Relaxed structures from a DFT study of C on P's site in GaP (F-43m)

They can include metastable forms and reference structures, such as a clean host or a free molecule. Learned potentials proposed many of the starting structures, and made any amorphous part.

A periodic cell (GaP), relaxed in r2SCAN:
{"group": "F-43m", "cell": {"a": 5.452}, "sites": [["Ga", "4c", 0.25, 0.25, 0.25], ["P", "4a", 0, 0, 0]]}

A periodic cell (1 C, 27 Ga and 26 P atoms, charge -1), relaxed in r2SCAN:
54
Lattice="-8.178 0 8.178 0 8.178 8.178 -8.178 8.178 0" pbc="T T T"
Ga -5.449 2.728 2.726
Ga -8.183 5.462 2.731
Ga -10.893 8.176 2.732
P -4.085 4.092 4.089
P -6.809 6.85 4.052
P -9.504 9.549 4.054
Ga -5.46 5.458 5.449
Ga -8.182 8.175 5.44
Ga -8.178 2.733 5.465
Ga -10.901 5.452 5.451
Ga -13.62 8.175 5.461
Ga -10.904 10.899 5.45
P -6.797 4.056 6.85
P -9.536 6.811 6.816
P -4.084 6.815 6.812
P -6.814 9.541 6.812
P -9.539 12.269 6.812
P -12.298 9.547 6.85
Ga -10.889 2.734 8.174
Ga -8.178 5.44 8.174
Ga -13.62 5.463 8.17
Ga -10.91 8.175 8.172
Ga -5.45 8.181 8.176
Ga -8.177 10.908 8.177
Ga -10.9 13.636 8.185
Ga -16.173 8.359 8.358
Ga -13.803 10.729 8.354
P -6.811 6.814 9.54
P -12.299 6.851 9.544
P -9.538 9.54 9.54
P -4.084 9.54 9.541
C -14.992 9.552 9.539
P -12.298 12.234 9.527
P -6.811 12.269 9.541
P -9.504 15.029 9.538
P -9.503 4.054 9.555
Ga -13.809 8.362 10.721
Ga -16.176 10.729 10.726
Ga -10.903 5.458 10.892
Ga -8.176 8.18 10.904
Ga -10.913 10.911 10.905
Ga -13.625 13.618 10.906
P -12.298 9.533 12.23
P -15.004 12.234 12.233
P -9.541 6.816 12.268
P -6.811 9.54 12.269
P -9.539 12.262 12.268
P -12.264 14.988 12.266
Ga -10.902 8.195 13.629
Ga -13.624 10.912 13.615
Ga -16.344 13.637 13.63
P -9.503 9.532 15.029
P -12.262 12.264 14.991
P -14.992 15.029 15.027

A periodic cell (1 C, 27 Ga and 26 P atoms, charge +1), relaxed in r2SCAN:
54
Lattice="-8.178 0 8.178 0 8.178 8.178 -8.178 8.178 0" pbc="T T T"
Ga -10.89 8.158 2.778
Ga -2.991 5.723 2.942
Ga -5.501 8.238 2.926
Ga -7.887 10.611 2.993
P -4.062 4.03 4.049
P -6.901 6.823 4.109
P -9.527 9.46 4.215
Ga -5.408 5.486 5.38
Ga -5.456 0.007 5.456
Ga -10.892 5.45 5.495
Ga -10.901 10.897 5.525
Ga -8.166 13.632 5.519
Ga -8.202 8.116 5.612
Ga -5.39 10.931 5.609
P -6.785 4.116 6.638
P -4.083 6.811 6.784
P -9.549 12.278 6.849
P -6.798 9.523 6.884
P -12.359 9.569 6.877
P -9.559 6.736 6.956
Ga -8.17 0.262 8.229
Ga -5.727 2.713 8.22
Ga -8.063 5.348 8.167
Ga -2.746 5.469 8.193
Ga -10.937 8.225 8.192
Ga -5.425 8.151 8.206
Ga -2.623 10.791 8.167
Ga -8.187 10.903 8.194
Ga -5.499 13.656 8.184
C -7.427 1.965 9.106
P -8.781 3.321 9.257
P -12.356 12.248 9.503
P -6.829 12.278 9.542
P -9.53 15.074 9.513
P -6.79 6.769 9.557
P -12.408 6.945 9.554
P -4.043 9.513 9.556
P -9.56 9.551 9.552
Ga -8.156 8.184 10.849
Ga -5.461 10.881 10.843
Ga -10.936 10.958 10.86
Ga -8.228 13.655 10.855
Ga -13.61 13.611 10.952
P -9.487 6.792 12.236
P -6.801 9.527 12.223
P -9.579 12.304 12.226
P -12.27 9.624 12.3
P -12.258 14.977 12.316
P -14.918 12.248 12.387
Ga -8.193 10.917 13.516
Ga -10.92 8.141 13.574
P -9.562 9.512 14.821
P -12.181 12.285 15.13
P -15.021 15.089 15.054

A periodic cell (1 C, 27 Ga and 26 P atoms, atomic moments summing to 0.5 μB), relaxed in r2SCAN:
54
Lattice="-8.178 0 8.178 0 8.178 8.178 -8.178 8.178 0" pbc="T T T"
Ga -5.478 5.478 0.015
Ga -2.862 5.594 2.8
Ga -10.889 8.164 2.784
Ga -5.571 8.288 2.752
Ga -7.888 10.616 2.981
P -4.054 4.043 4.058
P -6.857 6.827 4.101
P -9.528 9.473 4.217
Ga -5.405 5.485 5.377
Ga -2.758 8.136 5.382
Ga -5.461 0.022 5.48
Ga -10.89 5.443 5.492
Ga -10.915 10.905 5.533
Ga -8.168 13.655 5.524
Ga -8.181 8.107 5.577
Ga -5.382 10.91 5.567
P -6.781 4.118 6.655
P -4.085 6.809 6.795
P -9.548 6.747 6.93
P -6.795 9.523 6.869
P -12.359 9.576 6.904
P -9.542 12.28 6.859
Ga -8.079 5.363 8.161
Ga -2.743 5.472 8.203
Ga -10.932 8.204 8.198
Ga -5.429 8.154 8.207
Ga -8.176 10.902 8.2
Ga -8.166 0.289 8.263
Ga -5.752 2.719 8.256
C -7.478 2.023 9.135
P -8.838 3.374 9.266
P -12.349 12.244 9.521
P -9.522 15.073 9.531
P -6.794 6.774 9.561
P -12.345 6.89 9.553
P -9.55 9.547 9.557
P -4.05 9.517 9.561
P -6.822 12.276 9.556
Ga -8.162 8.175 10.877
Ga -10.944 10.93 10.884
Ga -5.452 10.885 10.874
Ga -8.208 13.664 10.886
Ga -13.611 13.615 10.956
P -9.501 6.784 12.239
P -6.811 9.533 12.244
P -9.576 12.294 12.228
P -12.287 9.575 12.274
P -12.265 14.988 12.328
P -14.93 12.256 12.384
Ga -8.205 10.918 13.551
P -9.578 9.497 14.836
P -12.2 12.274 15.102
P -15.019 15.094 15.078
Ga -10.822 10.803 16.333

A periodic cell (1 C, 64 Ga and 63 P atoms, charge -1), relaxed in r2SCAN:
128
Lattice="-10.904 0 10.904 0 10.904 10.904 -10.904 10.904 0" pbc="T T T"
Ga -5.452 5.452 0.002
Ga -5.444 2.723 2.723
Ga -8.18 5.46 2.723
Ga -10.911 8.196 2.732
Ga -13.612 10.9 2.733
P -9.534 9.591 4.039
P -12.218 12.277 4.04
P -4.084 4.088 4.088
P -6.817 6.822 4.087
Ga -8.192 8.209 5.423
Ga -10.91 10.9 5.433
Ga -13.602 13.619 5.424
Ga -5.452 0.002 5.452
Ga -8.181 2.723 5.46
Ga -10.902 5.452 5.452
Ga -5.453 5.453 5.45
Ga -13.63 8.178 5.453
P -6.816 4.088 6.82
P -9.536 6.816 6.814
P -4.089 6.815 6.815
P -12.267 9.541 6.816
P -6.817 9.543 6.81
P -14.993 12.272 6.815
P -9.541 12.268 6.803
P -12.266 14.992 6.81
Ga -10.909 2.733 8.199
Ga -8.19 5.426 8.204
Ga -13.628 5.451 8.18
Ga -2.725 5.453 8.178
Ga -16.354 8.178 8.177
Ga -10.903 8.178 8.178
Ga -5.452 8.18 8.178
Ga -19.076 10.9 8.196
Ga -13.63 10.906 8.178
Ga -8.181 10.908 8.17
Ga -16.384 13.618 8.206
Ga -10.901 13.628 8.17
Ga -5.453 13.629 8.178
Ga -8.18 16.356 8.178
P -12.265 6.815 9.543
P -6.816 6.811 9.542
P -14.992 9.541 9.541
P -9.537 9.542 9.543
P -4.083 9.543 9.543
P -12.266 12.271 9.543
P -6.817 12.263 9.543
P -14.998 14.992 9.541
P -9.545 14.991 9.543
P -12.265 17.725 9.542
P -9.527 4.041 9.59
P -17.768 12.277 9.59
Ga -13.609 2.733 10.899
Ga -10.909 5.431 10.9
Ga -19.076 8.196 10.897
Ga -13.63 8.178 10.905
Ga -8.181 8.171 10.907
Ga -16.374 10.9 10.898
Ga -10.905 10.904 10.903
Ga -5.445 10.908 10.907
Ga -13.638 13.628 10.907
Ga -8.178 13.631 10.904
Ga -16.382 16.33 10.915
Ga -10.901 16.365 10.907
Ga -13.601 19.112 10.917
Ga -21.623 11.089 11.089
Ga -19.266 13.446 11.089
P -12.218 4.041 12.281
P -14.993 6.816 12.272
P -9.541 6.802 12.267
P -12.265 9.542 12.27
P -6.816 9.542 12.264
P -17.769 9.592 12.273
C -20.445 12.271 12.267
P -15.004 12.267 12.268
P -9.541 12.266 12.267
P -4.076 12.268 12.266
P -17.767 14.946 12.254
P -12.265 14.991 12.263
P -6.816 14.99 12.271
P -14.993 17.72 12.262
P -9.541 17.73 12.268
P -12.218 20.496 12.26
Ga -19.267 11.09 13.444
Ga -21.623 13.446 13.446
Ga -13.603 5.426 13.618
Ga -16.386 8.209 13.616
Ga -10.901 8.171 13.627
Ga -5.453 8.178 13.63
Ga -13.637 10.907 13.627
Ga -8.177 10.904 13.631
Ga -16.376 13.637 13.634
Ga -10.904 13.631 13.63
Ga -19.078 16.335 13.635
Ga -13.63 16.356 13.628
P -17.768 12.258 14.943
P -20.458 14.946 14.945
P -12.266 6.811 14.992
P -14.999 9.543 14.991
P -9.544 9.542 14.991
P -12.265 12.263 14.991
P -6.816 12.271 14.992
P -14.992 14.992 14.992
P -9.536 14.991 14.992
P -17.721 17.718 14.992
P -12.268 17.717 14.994
P -14.994 20.444 14.994
Ga -16.385 10.918 16.328
Ga -19.077 13.637 16.335
Ga -21.797 16.331 16.329
Ga -13.63 8.18 16.356
Ga -8.179 8.179 16.355
Ga -10.901 10.907 16.363
Ga -13.63 13.629 16.356
Ga -16.357 16.355 16.354
P -12.265 9.543 17.725
P -14.993 12.262 17.719
P -9.542 12.268 17.732
P -17.72 14.992 17.72
P -12.265 14.992 17.718
P -20.449 17.72 17.72
P -14.992 17.715 17.72
P -17.718 20.444 17.718
Ga -13.602 10.918 19.11
Ga -21.794 19.112 19.111
P -14.994 14.992 20.446
P -17.718 17.717 20.444
P -12.218 12.256 20.495
P -20.452 20.495 20.494

A periodic cell (64 Ga and 64 P atoms), relaxed in r2SCAN:
128
Lattice="-10.904 0 10.904 0 10.904 10.904 -10.904 10.904 0" pbc="T T T"
Ga 0 0 0
Ga -2.726 2.726 0
Ga -5.452 5.452 0
Ga -8.178 8.178 0
Ga -2.726 0 2.726
Ga -5.452 2.726 2.726
Ga 0 2.726 2.726
Ga -8.178 5.452 2.726
Ga -2.726 5.452 2.726
Ga -10.904 8.178 2.726
Ga -5.452 8.178 2.726
Ga -8.178 10.904 2.726
P -4.089 4.089 4.089
P -6.815 6.815 4.089
P -9.541 9.541 4.089
P -12.267 12.267 4.089
Ga -5.452 0 5.452
Ga -8.178 2.726 5.452
Ga -2.726 2.726 5.452
Ga -10.904 5.452 5.452
Ga -5.452 5.452 5.452
Ga 0 5.452 5.452
Ga -13.63 8.178 5.452
Ga -8.178 8.178 5.452
Ga -2.726 8.178 5.452
Ga -10.904 10.904 5.452
Ga -5.452 10.904 5.452
Ga -8.178 13.63 5.452
P -6.815 4.089 6.815
P -9.541 6.815 6.815
P -4.089 6.815 6.815
P -12.267 9.541 6.815
P -6.815 9.541 6.815
P -14.993 12.267 6.815
P -9.541 12.267 6.815
P -12.267 14.993 6.815
Ga -8.178 0 8.178
Ga -10.904 2.726 8.178
Ga -5.452 2.726 8.178
Ga -13.63 5.452 8.178
Ga -8.178 5.452 8.178
Ga -2.726 5.452 8.178
Ga -16.356 8.178 8.178
Ga -10.904 8.178 8.178
Ga -5.452 8.178 8.178
Ga 0 8.178 8.178
Ga -13.63 10.904 8.178
Ga -8.178 10.904 8.178
Ga -2.726 10.904 8.178
Ga -10.904 13.63 8.178
Ga -5.452 13.63 8.178
Ga -8.178 16.356 8.178
P -9.541 4.089 9.541
P -12.267 6.815 9.541
P -6.815 6.815 9.541
P -14.993 9.541 9.541
P -9.541 9.541 9.541
P -4.089 9.541 9.541
P -17.719 12.267 9.541
P -12.267 12.267 9.541
P -6.815 12.267 9.541
P -14.993 14.993 9.541
P -9.541 14.993 9.541
P -12.267 17.719 9.541
Ga -8.178 2.726 10.904
Ga -10.904 5.452 10.904
Ga -5.452 5.452 10.904
Ga -13.63 8.178 10.904
Ga -8.178 8.178 10.904
Ga -2.726 8.178 10.904
Ga -16.356 10.904 10.904
Ga -10.904 10.904 10.904
Ga -5.452 10.904 10.904
Ga -13.63 13.63 10.904
Ga -8.178 13.63 10.904
Ga -10.904 16.356 10.904
P -12.267 4.089 12.267
P -14.993 6.815 12.267
P -9.541 6.815 12.267
P -17.719 9.541 12.267
P -12.267 9.541 12.267
P -6.815 9.541 12.267
P -20.445 12.267 12.267
P -14.993 12.267 12.267
P -9.541 12.267 12.267
P -4.089 12.267 12.267
P -17.719 14.993 12.267
P -12.267 14.993 12.267
P -6.815 14.993 12.267
P -14.993 17.719 12.267
P -9.541 17.719 12.267
P -12.267 20.445 12.267
Ga -8.178 5.452 13.63
Ga -10.904 8.178 13.63
Ga -5.452 8.178 13.63
Ga -13.63 10.904 13.63
Ga -8.178 10.904 13.63
Ga -16.356 13.63 13.63
Ga -10.904 13.63 13.63
Ga -13.63 16.356 13.63
P -12.267 6.815 14.993
P -14.993 9.541 14.993
P -9.541 9.541 14.993
P -17.719 12.267 14.993
P -12.267 12.267 14.993
P -6.815 12.267 14.993
P -20.445 14.993 14.993
P -14.993 14.993 14.993
P -9.541 14.993 14.993
P -17.719 17.719 14.993
P -12.267 17.719 14.993
P -14.993 20.445 14.993
Ga -8.178 8.178 16.356
Ga -10.904 10.904 16.356
Ga -13.63 13.63 16.356
Ga -16.356 16.356 16.356
P -12.267 9.541 17.719
P -14.993 12.267 17.719
P -9.541 12.267 17.719
P -17.719 14.993 17.719
P -12.267 14.993 17.719
P -20.445 17.719 17.719
P -14.993 17.719 17.719
P -17.719 20.445 17.719
P -12.267 12.267 20.445
P -14.993 14.993 20.445
P -17.719 17.719 20.445
P -20.445 20.445 20.445

A periodic cell (GaP), relaxed in HSE06:
{"group": "F-43m", "cell": {"a": 5.452}, "sites": [["Ga", "4c", 0.25, 0.25, 0.25], ["P", "4a", 0, 0, 0]]}

A periodic cell (1 C, 27 Ga and 26 P atoms, charge -1), relaxed in HSE06:
54
Lattice="-8.178 0 8.178 0 8.178 8.178 -8.178 8.178 0" pbc="T T T"
Ga -5.451 2.728 2.724
Ga -8.184 5.47 2.732
Ga -10.884 8.173 2.733
P -6.8 6.854 4.05
P -4.086 4.095 4.089
P -9.503 9.557 4.052
Ga -5.463 5.459 5.45
Ga -8.184 8.173 5.433
Ga -8.179 2.733 5.474
Ga -10.9 5.449 5.452
Ga -13.619 8.173 5.469
Ga -10.902 10.9 5.45
P -9.535 6.812 6.817
P -4.084 6.817 6.811
P -6.813 9.541 6.806
P -9.539 12.272 6.813
P -6.789 4.053 6.853
P -12.299 9.557 6.851
Ga -10.88 2.733 8.173
Ga -8.179 5.43 8.173
Ga -13.62 5.47 8.169
Ga -10.918 8.173 8.169
Ga -5.451 8.182 8.177
Ga -8.174 10.906 8.178
Ga -10.901 13.637 8.188
Ga -16.169 8.362 8.362
Ga -13.805 10.724 8.357
P -6.811 6.808 9.541
P -9.545 9.541 9.539
P -4.079 9.541 9.542
C -14.991 9.553 9.539
P -12.301 12.231 9.519
P -6.812 12.276 9.541
P -9.501 15.032 9.529
P -9.501 4.052 9.563
P -12.302 6.855 9.552
Ga -13.813 8.364 10.717
Ga -16.175 10.724 10.724
Ga -10.902 5.459 10.89
Ga -8.174 8.181 10.902
Ga -10.921 10.912 10.907
Ga -13.623 13.609 10.908
P -12.303 9.525 12.226
P -15.012 12.231 12.229
P -9.542 6.817 12.269
P -6.811 9.541 12.275
P -9.536 12.261 12.266
P -12.265 14.989 12.265
Ga -10.902 8.2 13.629
Ga -13.623 10.912 13.607
Ga -16.341 13.637 13.629
P -9.498 9.523 15.033
P -12.264 12.261 14.994
P -15.002 15.032 15.03

A periodic cell (1 C, 27 Ga and 26 P atoms, net moment 1 μB), relaxed in HSE06:
54
Lattice="-8.178 0 8.178 0 8.178 8.178 -8.178 8.178 0" pbc="T T T"
Ga -5.453 2.731 2.721
Ga -8.187 5.469 2.727
Ga -10.891 8.176 2.727
P -6.806 6.84 4.048
P -9.509 9.545 4.048
P -4.09 4.087 4.085
Ga -2.727 2.725 5.446
Ga -5.467 5.458 5.448
Ga -8.187 8.178 5.431
Ga -8.184 2.732 5.467
Ga -13.624 8.178 5.463
P -6.799 4.041 6.849
P -9.54 6.802 6.811
P -4.09 6.809 6.808
P -12.301 9.547 6.844
P -6.818 9.531 6.805
P -9.543 12.264 6.81
Ga -10.887 2.733 8.168
Ga -8.181 5.437 8.171
Ga -13.625 5.469 8.166
Ga -2.73 5.459 8.183
Ga -10.92 8.178 8.165
Ga -5.453 8.184 8.173
Ga -8.179 10.909 8.172
Ga -16.174 8.36 8.356
Ga -13.811 10.726 8.354
P -12.303 6.841 9.546
P -6.815 6.804 9.536
C -14.994 9.541 9.536
P -9.546 9.532 9.534
P -4.084 9.532 9.539
P -12.305 12.22 9.52
P -6.816 12.264 9.536
P -9.507 15.019 9.525
P -9.504 4.041 9.552
Ga -13.817 8.364 10.712
Ga -16.176 10.727 10.719
Ga -10.903 5.458 10.886
Ga -8.178 8.184 10.899
Ga -10.922 10.912 10.903
Ga -13.627 13.616 10.901
P -12.306 9.515 12.222
P -15.008 12.222 12.224
P -9.544 6.81 12.263
P -6.813 9.532 12.268
P -9.54 12.252 12.263
P -12.269 14.979 12.263
Ga -8.169 5.458 13.621
Ga -10.905 8.198 13.625
Ga -13.626 10.911 13.606
Ga -10.904 13.63 13.625
P -9.502 9.513 15.028
P -12.267 12.253 14.988
P -15.005 15.017 15.022

A periodic cell (1 C, 27 Ga and 26 P atoms, charge +1), relaxed in HSE06:
54
Lattice="-8.178 0 8.178 0 8.178 8.178 -8.178 8.178 0" pbc="T T T"
Ga -10.896 8.162 2.774
Ga -2.957 5.689 2.952
Ga -5.394 8.13 2.951
Ga -7.943 10.661 2.977
P -4.058 4.018 4.058
P -6.893 6.82 4.104
P -9.541 9.472 4.211
Ga -5.404 5.471 5.386
Ga -10.899 5.454 5.483
Ga -13.633 8.186 5.472
Ga -10.907 10.89 5.544
Ga -8.16 13.639 5.538
Ga -8.199 8.133 5.593
Ga -5.411 10.93 5.588
P -6.781 4.11 6.644
P -4.087 6.818 6.781
P -9.554 6.743 6.932
P -6.801 9.528 6.878
P -12.366 9.572 6.901
P -9.55 12.282 6.859
Ga -8.065 5.356 8.149
Ga -5.755 2.703 8.247
Ga -2.751 5.476 8.196
Ga -10.917 8.223 8.186
Ga -5.429 8.153 8.207
Ga -8.186 10.903 8.2
Ga -5.501 13.635 8.177
Ga -8.16 0.293 8.253
C -7.438 1.978 9.149
P -8.804 3.342 9.223
P -12.357 6.893 9.54
P -12.363 12.251 9.495
P -6.83 12.278 9.549
P -9.531 15.086 9.507
P -6.797 6.773 9.551
P -4.048 9.521 9.551
P -9.558 9.552 9.557
Ga -5.462 10.88 10.847
Ga -10.941 10.96 10.849
Ga -8.231 13.663 10.847
Ga -8.156 8.183 10.853
Ga -13.614 13.615 10.947
P -9.475 6.79 12.245
P -6.8 9.527 12.23
P -9.58 12.307 12.219
P -12.269 9.624 12.291
P -12.267 14.986 12.311
P -14.934 12.263 12.379
Ga -8.197 10.919 13.517
Ga -10.914 8.141 13.573
P -9.558 9.509 14.827
P -12.19 12.281 15.104
P -15.021 15.098 15.076
Ga -10.813 10.791 16.325

A periodic cell (1 C, 27 Ga and 26 P atoms, net moment 1 μB), relaxed in HSE06:
54
Lattice="-8.178 0 8.178 0 8.178 8.178 -8.178 8.178 0" pbc="T T T"
Ga -8.2 5.488 2.712
Ga -10.895 8.168 2.777
Ga -2.863 5.598 2.869
Ga -7.958 10.68 2.963
P -4.051 4.026 4.07
P -6.824 6.827 4.084
P -9.545 9.484 4.215
Ga -5.406 5.47 5.388
Ga -10.897 5.446 5.471
Ga -8.165 8.117 5.544
Ga -13.64 8.196 5.496
Ga -5.397 10.894 5.532
Ga -10.92 10.893 5.56
Ga -8.16 13.657 5.556
P -6.771 4.109 6.672
P -4.081 6.81 6.796
P -9.542 6.759 6.889
P -6.794 9.522 6.859
P -12.374 9.579 6.933
P -9.545 12.28 6.877
Ga -8.086 5.379 8.135
Ga -2.745 5.476 8.217
Ga -10.911 8.199 8.182
Ga -5.429 8.153 8.204
Ga -8.17 10.895 8.203
Ga -5.473 13.637 8.175
Ga -8.154 0.323 8.31
Ga -5.783 2.708 8.302
C -7.508 2.057 9.186
P -8.882 3.419 9.231
P -12.276 6.82 9.533
P -12.351 12.24 9.523
P -9.514 15.077 9.536
P -6.801 6.776 9.552
P -9.552 9.546 9.555
P -4.053 9.525 9.553
P -6.821 12.28 9.552
Ga -13.674 8.211 10.881
Ga -8.158 8.178 10.87
Ga -10.948 10.923 10.885
Ga -5.455 10.886 10.867
Ga -13.619 13.617 10.951
P -6.806 9.532 12.248
P -9.571 12.289 12.227
P -9.481 6.786 12.254
P -12.288 9.547 12.256
P -12.277 14.998 12.32
P -14.947 12.272 12.382
Ga -10.923 8.142 13.568
Ga -8.2 10.916 13.56
P -9.565 9.492 14.852
P -12.212 12.265 15.062
P -15.023 15.11 15.108
Ga -10.839 10.808 16.307

A periodic cell (GaP), relaxed in DD-RSH-CAM:
{"group": "F-43m", "cell": {"a": 5.452}, "sites": [["Ga", "4c", 0.25, 0.25, 0.25], ["P", "4a", 0, 0, 0]]}

A periodic cell (1 C, 27 Ga and 26 P atoms, charge -1), relaxed in DD-RSH-CAM:
54
Lattice="-8.178 0 8.178 0 8.178 8.178 -8.178 8.178 0" pbc="T T T"
Ga -5.451 2.727 2.724
Ga -8.184 5.471 2.732
Ga -10.884 8.173 2.733
P -6.798 6.856 4.049
P -4.086 4.096 4.089
P -9.502 9.56 4.051
Ga -8.184 8.173 5.432
Ga -8.178 2.732 5.475
Ga -10.9 5.449 5.452
Ga -5.464 5.459 5.45
Ga -13.619 8.173 5.47
Ga -10.902 10.899 5.45
P -9.534 6.812 6.817
P -4.083 6.817 6.81
P -6.814 9.541 6.806
P -9.539 12.273 6.813
P -6.786 4.051 6.854
P -12.3 9.56 6.852
Ga -10.879 2.732 8.174
Ga -8.179 5.429 8.174
Ga -13.62 5.471 8.169
Ga -10.918 8.173 8.169
Ga -5.451 8.181 8.177
Ga -8.174 10.906 8.178
Ga -10.901 13.636 8.189
Ga -16.168 8.362 8.364
Ga -13.806 10.722 8.358
P -6.811 6.808 9.541
P -9.545 9.541 9.539
P -4.079 9.541 9.542
C -14.991 9.553 9.539
P -12.302 12.23 9.516
P -6.812 12.276 9.541
P -9.5 15.034 9.526
P -9.499 4.051 9.566
P -12.303 6.856 9.554
Ga -13.814 8.364 10.715
Ga -16.174 10.722 10.723
Ga -10.902 5.459 10.889
Ga -8.174 8.181 10.902
Ga -10.922 10.911 10.906
Ga -13.623 13.608 10.907
P -12.305 9.523 12.224
P -15.015 12.23 12.228
P -9.542 6.818 12.269
P -6.811 9.541 12.275
P -9.536 12.261 12.266
P -12.266 14.99 12.265
Ga -10.902 8.2 13.629
Ga -13.624 10.911 13.607
Ga -16.341 13.637 13.629
P -9.497 9.52 15.034
P -12.265 12.261 14.994
P -15.005 15.033 15.031

A periodic cell (1 C, 27 Ga and 26 P atoms, net moment 1 μB), relaxed in DD-RSH-CAM:
54
Lattice="-8.178 0 8.178 0 8.178 8.178 -8.178 8.178 0" pbc="T T T"
Ga -8.187 5.47 2.729
Ga -10.888 8.178 2.73
P -6.801 6.845 4.045
P -9.507 9.555 4.049
P -4.091 4.087 4.083
Ga -2.729 2.727 5.446
Ga -5.465 5.462 5.446
Ga -8.189 8.178 5.428
Ga -8.182 2.735 5.473
Ga -13.622 8.177 5.465
P -9.538 6.8 6.814
P -4.09 6.811 6.81
P -6.816 9.533 6.798
P -12.302 9.554 6.846
P -9.54 12.262 6.81
P -6.786 4.042 6.851
Ga -10.88 2.735 8.171
Ga -8.181 5.431 8.171
Ga -13.622 5.47 8.164
Ga -2.729 5.459 8.182
Ga -10.921 8.178 8.164
Ga -5.457 8.185 8.175
Ga -8.177 10.906 8.173
Ga -16.177 8.358 8.356
Ga -13.81 10.724 8.354
P -6.815 6.797 9.537
C -14.994 9.541 9.535
P -9.55 9.533 9.535
P -4.081 9.532 9.537
P -12.307 12.219 9.51
P -6.816 12.267 9.535
P -9.506 15.021 9.522
P -9.501 4.042 9.567
P -12.305 6.845 9.55
Ga -13.818 8.364 10.709
Ga -16.178 10.724 10.719
Ga -10.906 5.462 10.887
Ga -8.176 8.185 10.896
Ga -10.929 10.913 10.903
Ga -5.455 10.907 10.897
Ga -13.628 13.609 10.902
P -12.31 9.507 12.218
P -15.021 12.218 12.222
P -9.541 6.811 12.262
P -6.814 9.532 12.273
P -9.54 12.249 12.263
P -12.269 14.979 12.26
Ga -8.168 5.46 13.623
Ga -10.907 8.198 13.622
Ga -13.626 10.914 13.599
Ga -10.904 13.629 13.626
P -9.502 9.505 15.029
P -12.266 12.248 14.989
P -15.009 15.021 15.026

A periodic cell (1 C, 27 Ga and 26 P atoms, charge +1), relaxed in DD-RSH-CAM:
54
Lattice="-8.178 0 8.178 0 8.178 8.178 -8.178 8.178 0" pbc="T T T"
Ga -10.89 8.155 2.775
Ga -2.978 5.711 2.923
Ga -5.484 8.225 2.906
Ga -7.898 10.616 3.006
P -4.053 4.02 4.04
P -6.899 6.834 4.1
P -9.539 9.459 4.22
Ga -5.402 5.482 5.369
Ga -10.896 5.452 5.492
Ga -13.631 8.186 5.469
Ga -10.904 10.895 5.534
Ga -8.163 13.635 5.53
Ga -8.204 8.117 5.613
Ga -5.393 10.935 5.608
P -6.774 4.113 6.64
P -4.084 6.814 6.782
P -6.798 9.526 6.883
P -12.364 9.58 6.89
P -9.547 12.279 6.856
P -9.557 6.73 6.958
Ga -8.16 0.272 8.245
Ga -5.739 2.702 8.236
Ga -8.06 5.344 8.169
Ga -2.748 5.47 8.194
Ga -10.929 8.227 8.185
Ga -5.424 8.15 8.209
Ga -2.62 10.787 8.166
Ga -8.186 10.901 8.202
Ga -5.505 13.645 8.176
C -7.426 1.963 9.132
P -8.782 3.321 9.258
P -12.401 6.937 9.534
P -12.364 12.248 9.487
P -6.833 12.283 9.549
P -9.531 15.083 9.498
P -6.791 6.77 9.558
P -4.043 9.517 9.557
P -9.563 9.552 9.557
Ga -8.155 8.185 10.85
Ga -5.466 10.878 10.843
Ga -10.944 10.963 10.85
Ga -8.233 13.666 10.849
Ga -13.607 13.608 10.949
P -9.477 6.784 12.232
P -6.802 9.527 12.234
P -9.582 12.309 12.221
P -12.278 9.63 12.289
P -12.263 14.983 12.314
P -14.921 12.259 12.389
Ga -8.198 10.92 13.522
Ga -10.922 8.136 13.56
P -9.558 9.5 14.824
P -12.175 12.284 15.13
P -15.027 15.097 15.066

A periodic cell (1 C, 27 Ga and 26 P atoms, net moment 1 μB), relaxed in DD-RSH-CAM:
54
Lattice="-8.178 0 8.178 0 8.178 8.178 -8.178 8.178 0" pbc="T T T"
Ga -5.479 5.476 0.003
Ga -2.838 5.571 2.781
Ga -10.891 8.164 2.778
Ga -7.908 10.631 2.994
P -4.04 4.038 4.049
P -6.838 6.842 4.081
P -9.539 9.47 4.225
Ga -5.401 5.477 5.369
Ga -10.894 5.445 5.486
Ga -13.636 8.194 5.488
Ga -10.922 10.897 5.544
Ga -8.163 13.66 5.539
Ga -8.174 8.105 5.572
Ga -5.383 10.902 5.56
P -6.77 4.116 6.669
P -4.08 6.807 6.792
P -9.549 6.75 6.923
P -6.799 9.527 6.872
P -12.374 9.585 6.92
P -9.543 12.279 6.861
Ga -8.087 5.365 8.162
Ga -2.741 5.47 8.209
Ga -10.93 8.206 8.188
Ga -5.426 8.152 8.205
Ga -8.178 10.902 8.21
Ga -8.154 0.302 8.293
Ga -5.767 2.706 8.284
C -7.487 2.031 9.171
P -8.85 3.386 9.27
P -12.325 6.871 9.542
P -12.354 12.241 9.509
P -9.519 15.078 9.524
P -6.797 6.777 9.557
P -9.558 9.545 9.56
P -4.051 9.523 9.558
P -6.821 12.285 9.555
Ga -8.162 8.175 10.875
Ga -13.735 8.274 10.877
Ga -10.951 10.931 10.88
Ga -5.454 10.887 10.871
Ga -8.206 13.67 10.885
Ga -13.614 13.612 10.95
P -9.495 6.773 12.235
P -9.574 12.294 12.229
P -6.808 9.534 12.25
P -12.301 9.561 12.252
P -12.269 14.99 12.32
P -14.932 12.266 12.391
Ga -10.93 8.135 13.552
Ga -8.204 10.917 13.565
P -9.574 9.487 14.851
P -12.202 12.274 15.094
P -15.028 15.11 15.093
Ga -10.824 10.811 16.333
